Relaxed structures: ScPtSb

One point defect at a time was put into ScPtSb: Sc vacancy; Pt-on-Sc antisite. The perfect cell has 24 atoms. Its lattice was held, and the atoms relaxed.

A neutral Sc vacancy in ScPtSb (F-43m), 24-atom cell, relaxed in PBE (VASP):
{"group": "F-43m", "cell": {"a": 12.783}, "sites": [["Pt", "16e", 0.1218, 0.1218, 0.8782], ["Pt", "16e", 0.1259, 0.1259, 0.3741], ["Sb", "4a", 0, 0, 0], ["Sb", "4b", 0, 0, 0.5], ["Sb", "24g", 0.0053, 0.25, 0.75], ["Sc", "4c", 0.25, 0.25, 0.25], ["Sc", "24f", 0, 0, 0.2517]]}

A neutral Pt-on-Sc antisite in ScPtSb (F-43m), 24-atom cell, relaxed in PBE (VASP):
{"group": "F-43m", "cell": {"a": 12.783}, "sites": [["Pt", "4d", 0.25, 0.25, 0.75], ["Pt", "16e", 0.1229, 0.1229, 0.8771], ["Pt", "16e", 0.1253, 0.1253, 0.3747], ["Sb", "4a", 0, 0, 0], ["Sb", "4b", 0, 0, 0.5], ["Sb", "24g", 0.0022, 0.25, 0.75], ["Sc", "4c", 0.25, 0.25, 0.25], ["Sc", "24f", 0, 0, 0.2511]]}
